Relaxed structures: UCu2P2

Films of UCu2P2 with (11-20) faces were cut to different thicknesses. Each has the bulk's composition, and bare surfaces. Indices refer to the conventional cell of the ordered crystal (P-3m1). The in-plane lattice was held at the bulk's, and all atoms relaxed.

UCu2P2 (P-3m1), spin-polarized, relaxed in PBEsol:
{"group": "P-3m1", "cell": {"a": 3.845, "c": 6.311}, "sites": [["Cu", "2d", "1/3", "2/3", 0.6319], ["P", "2d", "1/3", "2/3", 0.258], ["U", "1a", 0, 0, 0]]}

The (11-20) surface of UCu2P2 (P-3m1), 3.8 Å film, spin-polarized, relaxed in PBEsol:
10
Lattice="6.3112 0 0 0 6.6589 0 0 0 14.9222" pbc="T T F"
P 4.74 1.124 6.421
P 1.571 5.535 6.421
U 0 3.329 6.654
Cu 2.419 0.948 6.806
Cu 3.892 5.711 6.806
Cu 3.892 2.382 8.116
Cu 2.419 4.277 8.116
U 0 0 8.268
P 1.571 2.205 8.502
P 4.74 4.454 8.502

The (11-20) surface of UCu2P2 (P-3m1), 5.8 Å film, spin-polarized, relaxed in PBEsol:
15
Lattice="6.3112 0 0 0 6.6589 0 0 0 16.8444" pbc="T T F"
P 4.744 1.128 6.443
P 1.567 5.531 6.443
U 0 3.329 6.556
Cu 2.449 0.962 6.83
Cu 3.862 5.697 6.83
U 0 0 8.422
Cu 4.04 2.196 8.422
P 1.593 2.284 8.422
P 4.719 4.375 8.422
Cu 2.272 4.463 8.422
Cu 2.449 0.962 10.015
Cu 3.862 5.697 10.015
U 0 3.329 10.288
P 4.744 1.128 10.401
P 1.567 5.531 10.401

The (11-20) surface of UCu2P2 (P-3m1), 7.7 Å film, spin-polarized, relaxed in PBEsol:
20
Lattice="6.3112 0 0 0 6.6589 0 0 0 18.7666" pbc="T T F"
P 4.71 1.15 6.435
P 1.601 5.509 6.435
U 0 3.329 6.595
Cu 2.437 0.961 6.811
Cu 3.874 5.698 6.811
U 0 0 8.338
Cu 4.008 2.205 8.426
P 1.6 2.258 8.443
P 4.712 4.401 8.443
Cu 2.303 4.454 8.426
Cu 2.303 1.124 10.34
P 4.712 1.072 10.324
Cu 4.008 5.535 10.34
P 1.6 5.587 10.324
U 0 3.329 10.428
Cu 3.874 2.368 11.956
Cu 2.437 4.291 11.956
U 0 0 12.172
P 1.601 2.18 12.332
P 4.71 4.479 12.332
